Relaxed structures: ICl

In ICl, one Cl atom in 16 (2-fold site) was replaced by S or Br. All runs used one cell of 32 atoms, in which the atoms and the lattice relaxed.

ICl (Cm), relaxed in HSE06+D3 (VASP):
{"group": "Cm", "cell": {"a": 8.974, "b": 7.557, "c": 6.135, "beta": 128.18}, "sites": [["Cl", "2a", 0.191, 0.5, 0.8817], ["Cl", "2a", 0.3424, 0, 0.0925], ["I", "2a", 0.1901, 0, 0.5855], ["I", "2a", 0.4928, 0.5, 0.9912]]}

S substituting for Cl (2-fold site) in ICl (Cm), 1 in 16, spin-polarized, relaxed in HSE06+D3 (VASP):
32
Lattice="11.8027 0.3036 0.3343 1.6424 5.4801 10.3334 6.1148 -10.6958 0.2491" pbc="T T T"
I 3.05 -5.298 0.169
I 5.528 -2.509 1.193
I 8.553 -7.899 1.277
I 11.354 -2.357 1.253
I 14.498 -7.725 1.496
Cl 2.027 0.465 1.817
Cl 5.104 -4.846 1.994
Cl 10.927 -4.698 2.031
Cl 7.969 0.63 1.997
Cl 11.143 -7.948 3.934
Cl 8.099 -2.691 3.858
Cl 13.84 -2.677 3.945
Cl 17.033 -7.873 4.126
I 6.933 -7.925 5.393
I 9.843 -2.442 5.433
I 12.855 -7.657 5.523
I 15.627 -2.281 5.556
I 6.248 0.03 6.331
I 9.435 -5.146 6.478
I 12.278 0.369 6.501
I 15.32 -4.986 6.645
S 5.735 -2.162 6.945
Cl 2.87 3.228 7.015
Cl 8.817 3.402 7.196
Cl 11.873 -1.978 7.282
Cl 8.811 -0.015 8.959
Cl 11.95 -5.284 9.129
Cl 17.839 -5.035 9.23
Cl 14.811 0.206 9.202
I 7.73 -5.164 10.526
I 10.532 0.29 10.55
I 13.654 -5.033 10.728

S substituting for Cl (2-fold site) in ICl (Cm), 1 in 16, spin-polarized, relaxed in rVV10 (our DFT code) (doubtful: it relaxed to a cell whose proportions differ from the given one's by over 8%):
32
Lattice="11.2847 0.6692 0.4821 1.8872 5.4571 9.7306 5.5048 -10.4762 0.3788" pbc="T T T"
I 2.729 -5.148 0.232
I 5.22 -2.349 1.242
I 7.953 -7.629 1.39
I 10.789 -1.991 1.354
I 13.616 -7.237 1.631
Cl 2.048 0.393 1.876
Cl 4.814 -4.806 2.095
Cl 7.715 0.781 2.087
Cl 10.399 -4.455 2.233
Cl 7.618 -2.334 3.571
Cl 10.334 -7.557 3.772
Cl 13.148 -2.178 3.847
Cl 15.961 -7.281 4.026
I 3.731 -2.487 5.077
I 6.45 -7.719 5.218
I 9.416 -2.137 5.238
I 12.112 -7.274 5.433
I 6.085 0.215 6.07
I 8.925 -4.847 6.248
I 11.844 0.695 6.311
I 14.59 -4.548 6.54
Cl 2.992 3.187 6.735
S 5.654 -2.062 6.81
Cl 8.666 3.496 6.994
Cl 11.432 -1.759 7.17
Cl 8.463 0.314 8.435
Cl 11.26 -4.887 8.652
Cl 14.153 0.755 8.727
Cl 16.899 -4.418 8.819
I 7.377 -4.958 10.061
I 10.245 0.562 10.117
I 13.026 -4.651 10.334

S substituting for Cl (2-fold site) in ICl (Cm), 1 in 16, spin-polarized, relaxed in r2SCAN+D3(BJ) (our DFT code):
32
Lattice="11.3377 0.4116 0.5235 1.8114 5.2652 9.8987 5.7677 -10.5262 0.5263" pbc="T T T"
I 2.87 -5.199 0.304
I 5.303 -2.417 1.278
I 8.177 -7.71 1.515
I 10.923 -2.197 1.451
I 13.861 -7.48 1.795
Cl 2.01 0.398 1.835
Cl 4.901 -4.843 2.123
Cl 7.702 0.624 2.086
Cl 10.528 -4.623 2.305
Cl 7.761 -2.635 3.815
Cl 10.624 -7.844 4.07
Cl 13.293 -2.616 4.076
Cl 16.281 -7.696 4.346
I 3.788 -2.609 5.198
I 9.524 -2.401 5.437
I 6.679 -7.862 5.454
I 12.366 -7.545 5.686
I 6.141 0.043 6.216
I 9.112 -5.06 6.469
I 11.906 0.407 6.462
I 14.798 -4.864 6.769
Cl 2.919 3.061 6.794
S 5.678 -2.193 6.903
Cl 8.63 3.275 7.072
Cl 11.502 -2.018 7.308
Cl 8.589 -0.051 8.752
Cl 11.514 -5.267 9.037
Cl 14.299 0.222 9.062
Cl 17.187 -4.953 9.243
I 7.574 -5.202 10.387
I 10.338 0.226 10.385
I 13.245 -5.02 10.673

Br substituting for Cl (2-fold site) in ICl (Cm), 1 in 16, relaxed in HSE06+D3 (VASP):
32
Lattice="11.7593 0.242 0.3199 1.5971 5.4195 10.3209 6.1521 -10.7158 0.2951" pbc="T T T"
I 5.513 -2.54 1.169
I 8.568 -7.904 1.292
I 11.388 -2.45 1.334
I 14.463 -7.776 1.481
Cl 2.005 0.469 1.793
Cl 5.109 -4.878 1.975
Cl 7.909 0.598 1.976
Cl 10.99 -4.784 2.138
Cl 8.053 -2.75 3.818
Cl 11.079 -8.117 3.954
Cl 13.9 -2.594 3.961
Cl 16.985 -7.988 4.135
I 6.931 -7.974 5.416
I 9.758 -2.5 5.422
I 12.789 -7.84 5.548
I 15.604 -2.392 5.588
I 6.33 0.169 6.343
I 9.397 -5.195 6.467
I 12.197 0.288 6.484
I 15.232 -5.086 6.605
Cl 2.831 3.186 6.974
Cl 8.679 3.292 7.112
Br 5.961 -2.283 7.236
Cl 11.798 -2.052 7.285
Cl 8.837 -0.009 8.982
Cl 11.902 -5.399 9.136
Cl 14.701 0.096 9.168
Cl 17.755 -5.344 9.301
I 4.647 0.104 10.452
I 10.536 0.212 10.594
I 13.608 -5.143 10.737
I 19.47 -5.051 10.893

Br substituting for Cl (2-fold site) in ICl (Cm), 1 in 16, relaxed in rVV10 (our DFT code) (doubtful: it relaxed to a cell whose proportions differ from the given one's by over 8%):
32
Lattice="11.2462 0.5729 0.4733 1.8315 5.3696 9.7387 5.5739 -10.5415 0.4635" pbc="T T T"
I 2.774 -5.221 0.235
I 5.223 -2.392 1.221
I 7.986 -7.667 1.424
I 10.833 -2.131 1.451
I 13.625 -7.377 1.694
Cl 2.023 0.41 1.841
Cl 4.839 -4.851 2.108
Cl 7.668 0.703 2.099
Cl 10.457 -4.582 2.338
Cl 7.579 -2.466 3.62
Cl 10.323 -7.735 3.835
Cl 13.163 -2.163 3.835
Cl 15.965 -7.454 4.087
I 3.685 -2.568 5.072
I 6.483 -7.822 5.302
I 9.352 -2.27 5.303
I 12.092 -7.508 5.514
I 6.15 0.289 6.097
I 8.934 -4.987 6.311
I 11.767 0.577 6.321
I 14.516 -4.714 6.531
Cl 2.962 3.101 6.729
Cl 8.563 3.376 6.951
Br 5.813 -2.265 7.077
Cl 11.388 -1.885 7.205
Cl 8.473 0.24 8.483
Cl 11.252 -5.053 8.725
Cl 14.094 0.517 8.749
Cl 16.855 -4.821 8.962
I 7.386 -5.156 10.172
I 10.233 0.419 10.179
I 13.019 -4.849 10.412

Br substituting for Cl (2-fold site) in ICl (Cm), 1 in 16, relaxed in r2SCAN+D3(BJ) (our DFT code):
32
Lattice="11.3015 0.3472 0.5088 1.7652 5.2057 9.8938 5.8107 -10.5628 0.5776" pbc="T T T"
I 2.893 -5.231 0.289
I 5.303 -2.446 1.261
I 8.19 -7.732 1.528
I 10.946 -2.293 1.513
I 13.851 -7.553 1.808
Cl 1.988 0.405 1.808
Cl 4.916 -4.867 2.129
Cl 7.656 0.585 2.078
Cl 10.566 -4.709 2.377
Cl 7.724 -2.711 3.821
Cl 10.584 -7.999 4.099
Cl 13.34 -2.516 4.061
Cl 16.254 -7.825 4.369
I 3.775 -2.66 5.211
I 6.687 -7.923 5.496
I 9.463 -2.473 5.455
I 12.322 -7.734 5.727
I 6.201 0.151 6.221
I 9.099 -5.132 6.485
I 11.841 0.327 6.457
I 14.71 -4.976 6.726
Cl 2.889 3.014 6.769
Cl 8.518 3.173 7.011
Br 5.858 -2.365 7.175
Cl 11.461 -2.097 7.318
Cl 8.588 -0.088 8.77
Cl 14.229 0.079 9.05
Cl 11.483 -5.395 9.064
Cl 17.115 -5.264 9.319
I 7.558 -5.336 10.44
I 10.318 0.134 10.413
I 13.219 -5.147 10.698
